Relaxed structures: HfO2

Shear strain was applied to HfO2 between [100] and [001]. The strain is the decrease of the right angle between them, in hundredths of a radian. Only the atoms relaxed in the strained cells.

HfO2 (P42/nmc), +1.5% shear strain between [100] and [001], relaxed in PBE (VASP):
{"group": "P2_1/m", "cell": {"a": 3.589, "b": 3.589, "c": 5.229, "beta": 90.86}, "sites": [["Hf", "2e", 0.2438, 0.25, 0.2501], ["O", "2e", 0.2487, 0.75, 0.0553], ["O", "2e", 0.2506, 0.75, 0.5551]]}

HfO2 (P42/nmc), +3% shear strain between [100] and [001], relaxed in PBE (VASP):
{"group": "P2_1/m", "cell": {"a": 3.589, "b": 3.589, "c": 5.229, "beta": 91.72}, "sites": [["Hf", "2e", 0.2377, 0.25, 0.2504], ["O", "2e", 0.2474, 0.75, 0.0559], ["O", "2e", 0.2512, 0.75, 0.5552]]}

HfO2 (P42/nmc), +4.5% shear strain between [100] and [001], relaxed in PBE (VASP):
{"group": "P2_1/m", "cell": {"a": 3.59, "b": 3.589, "c": 5.23, "beta": 92.58}, "sites": [["Hf", "2e", 0.2317, 0.25, 0.2509], ["O", "2e", 0.2462, 0.75, 0.0569], ["O", "2e", 0.2518, 0.75, 0.5553]]}
